Crystal record: Ca2RuPtO6 (C2/m)

This crystal was modelled from CaIrO3 (Cmc21) by replacing 50% of the Ir by Ru in an ordered pattern, then replacing Ir by Pt.

VASP relaxed the cell in r2SCAN, with PBE PAW potentials (O, Ca_sv, Ru_pv, Pt), a 520 eV cutoff, Gaussian smearing of 0.1 eV. That geometry also served for WC (GPAW). A copy was also relaxed with PBEsol (Quantum ESPRESSO) and the machine-learned potential PET-OMat-S.

Computing times, on virtual CPUs of a shared AMD EPYC server
Method | k-points | One run
r2SCAN (VASP) | 10×10×4 | not given
r2SCAN (GPAW) | 10×10×4 | 30 min on 8 CPUs
PBEsol (Quantum ESPRESSO) | 10×10×4 | not given
WC (GPAW) | 10×10×4 | 12 min on 8 CPUs
r2SCAN+rVV10 (VASP) | 10×10×4 | not given
r2SCAN+SOC (VASP) | 10×10×4 | not given
mBEEF (VASP) | 10×10×4 | not given
HSE06 (VASP) | 6×6×2 | not given
HSE03 (VASP) | 6×6×2 | not given
PET-OMat-S | n/a | under 1 s on 1 CPU
PBEsol+DMFT (w2dynamics) | 12×12×6 | not given
One run is the wall time to compute the 10-atom cell from scratch, at fixed geometry with those k-points, plus any analysis of its bands, orbitals and charges, which differs between methods. DMFT's k-points and times are for primitive cells, which can have fewer atoms, and one run covers its bands and all the iterations of its loop.

r2SCAN tends to overstate a metal's moments. r2SCAN often misses the gap of magnetic compounds like this one. The density of states is a broadened average over interpolated bands, and can be 20% or more from the value at the Fermi level itself. The spins were started parallel, and another order may lie lower.

{"space_group": "C2/m (No. 12)", "abc_angstrom": [9.913, 3.121, 7.348], "angles": [90, 90.11, 90], "sites": [["O", "4i", 0.0774, 0, 0.2459], ["O", "4i", 0.372, 0, 0.0518], ["O", "4i", 0.3703, 0, 0.4547], ["Ca", "4i", 0.7507, 0, 0.2461], ["Ru", "2a", 0, 0, 0], ["Pt", "2c", 0, 0, 0.5]]}

Property | r2SCAN | PBEsol | PET-OMat-S | WC
Formation energy (eV/atom) | −1.957 | −1.795 | n/a | n/a
Spin moment per atom (μB) | 0.20 | 0.16 | n/a | 0.19
Volume per atom (Å³) | 11.37 | 11.12 | 11.64 | n/a
Bulk modulus (GPa) | n/a | n/a | 150 | n/a
Density of states at E_F (states/eV per atom) | 0.09 | 0.38 | n/a | 0.34

It has no band gap in r2SCAN, and the states at the Fermi level are mainly Ru d. Dynamical mean-field theory (PBEsol+DMFT in w2dynamics; U = 4.8 eV and J = 0.62 eV on Ru d; a static U of 8 eV on O p) describes the paramagnet at 600 K. Such results depend on U and J, and some true Mott insulators stay metals. The paramagnet is a bad metal, in which d electrons of Ru scatter too strongly to form quasiparticles, so it has no mass enhancement. It has unscreened d moments of up to 1.7 μB.

At 0 K, PET-OMat-S finds no imaginary vibration in a supercell of 80 atoms.